Relaxed structures: Ti4CP2N

Films of Ti4CP2N with (11-20) faces were cut to different thicknesses. Each has the bulk's composition, and bare surfaces. The in-plane lattice was held at the bulk's, and all atoms relaxed.

The (11-20) surface of Ti4CP2N (P-3m1), 4.7 Å film, relaxed in r2SCAN:
24
Lattice="11.3467 0 0 0 5.496 0 0 0 16.1305" pbc="T T F"
P 8.461 0.588 6.179
P 2.886 4.908 6.179
Ti 1.089 1.025 6.569
Ti 4.633 1.071 6.642
C 0 2.748 6.644
Ti 6.714 4.425 6.642
Ti 10.258 4.471 6.569
N 5.673 2.748 6.651
C 0 0 8.065
N 5.673 0 8.065
Ti 6.926 1.717 8.065
Ti 10.126 1.81 8.065
P 2.85 1.86 8.065
P 8.496 3.636 8.065
Ti 1.221 3.686 8.065
Ti 4.421 3.779 8.065
Ti 4.633 1.071 9.488
C 0 2.748 9.487
N 5.673 2.748 9.479
Ti 6.714 4.425 9.488
Ti 1.089 1.025 9.562
Ti 10.258 4.471 9.562
P 8.461 0.588 9.952
P 2.886 4.908 9.952

The (11-20) surface of Ti4CP2N (P-3m1), 4.7 Å film, relaxed in PBEsol:
24
Lattice="11.3495 0 0 0 5.4208 0 0 0 16.1305" pbc="T T F"
P 8.478 0.595 6.289
P 2.872 4.826 6.289
Ti 1.069 1.008 6.577
Ti 4.651 1.041 6.643
C 0 2.71 6.637
N 5.675 2.71 6.645
Ti 6.698 4.38 6.643
Ti 10.28 4.413 6.577
C 0 0 8.065
N 5.675 0 8.065
Ti 6.918 1.721 8.065
P 2.851 1.78 8.065
Ti 10.119 1.781 8.065
Ti 1.23 3.64 8.065
P 8.498 3.641 8.065
Ti 4.432 3.7 8.065
Ti 4.651 1.041 9.487
C 0 2.71 9.494
N 5.675 2.71 9.486
Ti 6.698 4.38 9.487
Ti 1.069 1.008 9.554
Ti 10.28 4.413 9.554
P 8.478 0.595 9.842
P 2.872 4.826 9.842

The (11-20) surface of Ti4CP2N (P-3m1), 6.3 Å film, relaxed in r2SCAN:
32
Lattice="11.3467 0 0 0 5.496 0 0 0 17.6957" pbc="T T F"
P 8.439 0.64 6.177
P 2.908 4.856 6.177
Ti 1.158 1.045 6.61
C 0 2.748 6.607
Ti 10.189 4.451 6.61
Ti 4.58 1.061 6.658
N 5.673 2.748 6.65
Ti 6.766 4.435 6.658
C 0 0 7.991
N 5.673 0 8.038
Ti 6.844 1.758 8.03
Ti 10.157 1.773 7.983
Ti 1.19 3.723 7.983
Ti 4.502 3.738 8.03
P 2.852 1.897 8.055
P 8.495 3.599 8.055
P 8.495 0.851 9.641
P 2.852 4.645 9.641
Ti 1.19 0.975 9.713
Ti 4.502 0.99 9.666
C 0 2.748 9.705
N 5.673 2.748 9.658
Ti 6.844 4.506 9.666
Ti 10.157 4.521 9.713
N 5.673 0 11.046
Ti 6.766 1.687 11.038
Ti 4.58 3.809 11.038
C 0 0 11.089
Ti 10.189 1.703 11.085
Ti 1.158 3.793 11.085
P 2.908 2.108 11.518
P 8.439 3.388 11.518

The (11-20) surface of Ti4CP2N (P-3m1), 6.3 Å film, relaxed in PBEsol:
32
Lattice="11.3495 0 0 0 5.4208 0 0 0 17.6957" pbc="T T F"
P 8.454 0.653 6.306
P 2.895 4.768 6.306
Ti 1.141 1.02 6.619
C 0 2.71 6.617
N 5.675 2.71 6.644
Ti 10.209 4.401 6.619
Ti 4.603 1.039 6.669
Ti 6.747 4.382 6.669
C 0 0 8.014
Ti 10.165 1.759 8.004
Ti 1.184 3.662 8.004
N 5.675 0 8.057
P 2.848 1.846 8.059
Ti 6.834 1.75 8.051
P 8.501 3.575 8.059
Ti 4.515 3.671 8.051
P 8.501 0.864 9.637
Ti 4.515 0.96 9.645
N 5.675 2.71 9.639
Ti 6.834 4.46 9.645
P 2.848 4.557 9.637
Ti 1.184 0.952 9.692
C 0 2.71 9.682
Ti 10.165 4.469 9.692
Ti 6.747 1.672 11.026
Ti 4.603 3.749 11.026
C 0 0 11.078
N 5.675 0 11.052
Ti 10.209 1.69 11.076
Ti 1.141 3.73 11.076
P 2.895 2.058 11.389
P 8.454 3.363 11.389

The (11-20) surface of Ti4CP2N (P-3m1), 7.8 Å film, relaxed in r2SCAN:
40
Lattice="11.3467 0 0 0 5.496 0 0 0 19.261" pbc="T T F"
P 8.429 0.626 6.14
P 2.917 4.87 6.14
Ti 1.146 1.026 6.585
Ti 4.599 1.036 6.646
C 0 2.748 6.602
Ti 6.748 4.46 6.646
Ti 10.201 4.47 6.585
N 5.673 2.748 6.674
C 0 0 7.984
N 5.673 0 8.047
Ti 6.866 1.773 8.011
Ti 10.161 1.809 8.006
P 2.852 1.863 8.04
P 8.495 3.633 8.04
Ti 1.185 3.687 8.006
Ti 4.481 3.723 8.011
Ti 1.122 0.942 9.63
Ti 4.583 0.95 9.63
P 8.498 0.86 9.63
C 0 2.748 9.63
N 5.673 2.748 9.63
Ti 6.763 4.546 9.63
P 2.848 4.636 9.63
Ti 10.225 4.554 9.63
N 5.673 0 11.214
P 2.852 1.863 11.221
P 8.495 3.633 11.221
C 0 0 11.277
Ti 6.866 1.773 11.25
Ti 10.161 1.809 11.255
Ti 1.185 3.687 11.255
Ti 4.481 3.723 11.25
Ti 4.599 1.036 12.615
N 5.673 2.748 12.587
Ti 6.748 4.46 12.615
Ti 1.146 1.026 12.676
C 0 2.748 12.659
Ti 10.201 4.47 12.676
P 8.429 0.626 13.121
P 2.917 4.87 13.121

The (11-20) surface of Ti4CP2N (P-3m1), 7.8 Å film, relaxed in PBEsol:
40
Lattice="11.3495 0 0 0 5.4208 0 0 0 19.261" pbc="T T F"
P 8.448 0.635 6.283
P 2.902 4.786 6.283
Ti 1.131 1.008 6.607
C 0 2.71 6.615
Ti 10.219 4.413 6.607
Ti 4.615 1.023 6.672
N 5.675 2.71 6.677
Ti 6.735 4.397 6.672
C 0 0 8.007
Ti 10.162 1.783 8.022
Ti 1.188 3.638 8.022
N 5.675 0 8.062
P 2.85 1.815 8.067
Ti 6.852 1.763 8.057
P 8.5 3.606 8.067
Ti 4.498 3.657 8.057
Ti 1.11 0.929 9.63
Ti 4.591 0.932 9.63
P 8.507 0.852 9.63
C 0 2.71 9.63
N 5.675 2.71 9.63
Ti 6.759 4.489 9.63
Ti 10.24 4.492 9.63
P 2.843 4.569 9.63
N 5.675 0 11.199
P 2.85 1.815 11.194
Ti 6.852 1.763 11.204
Ti 10.162 1.783 11.239
Ti 1.188 3.638 11.239
P 8.5 3.606 11.194
Ti 4.498 3.657 11.204
C 0 0 11.254
Ti 4.615 1.023 12.589
C 0 2.71 12.646
N 5.675 2.71 12.584
Ti 6.735 4.397 12.589
Ti 1.131 1.008 12.654
Ti 10.219 4.413 12.654
P 8.448 0.635 12.978
P 2.902 4.786 12.978
